Cr6CuPt (Pm-3)

Cr6CuPt was modelled from Cr3Pt (Pm-3n) by making a 1 + 1 superlattice of Pt and Cu (001) planes.

Method
Structure relaxed by PBEsol in our DFT code. Also run on that structure: the hybrid HSE06 (our DFT code). Relaxed separately: the machine-learned potential SevenNet-0.

Computing times, on virtual CPUs of a shared Intel Xeon server
Method | k-points | One run
PBEsol (our DFT code) | 8×8×8 | 32 s on 1 CPU
OFR2 (VASP) | 8×8×8 | not given
r2SCAN (Quantum ESPRESSO) | 8×8×8 | not given
HSE06 (our DFT code) | 8×8×8 | 53 s on 8 CPUs
SevenNet-0 | n/a | under 1 s on 1 CPU
One run is the wall time to compute the 8-atom cell from scratch, at fixed geometry with those k-points, plus any analysis of its bands, orbitals and charges, which differs between methods.

The properties listed below are for a state with no moment on Cr. HSE06 tends to make a metal's bands too wide and its moments too large, so a GGA is often nearer to measurement. The density of states is a broadened average over interpolated bands, and can be 20% or more from the value at the Fermi level itself.

Structure
The crystal is cubic (Pm-3). Its primitive cell in POSCAR format:
Cr6CuPt
1.0
4.5524 0 0
0 4.5524 0
0 0 4.5524
Cr Cu Pt
6 1 1
Direct
0.7658 0 0.5
0.2342 0 0.5
0.5 0.2342 0
0.5 0.7658 0
0 0.5 0.7658
0 0.5 0.2342
0 0 0
0.5 0.5 0.5

Stability
At 0 K, SevenNet-0 finds no imaginary vibration in a supercell of 64 atoms. In PBEsol it is unstable against its elements.

Properties
Method | Formation energy (eV/atom) | Volume per atom (Å³) | Bulk modulus (GPa) | Density of states within 0.4 eV of E_F (states/eV per atom)
PBEsol | 0.085 | 11.79 | n/a | 1.23
HSE06 | n/a | n/a | n/a | 0.86
SevenNet-0 | 0.022 | 12.18 | 239 | n/a

It has no band gap in PBEsol, and the states at the Fermi level are mainly Cr d. It has none in HSE06 either.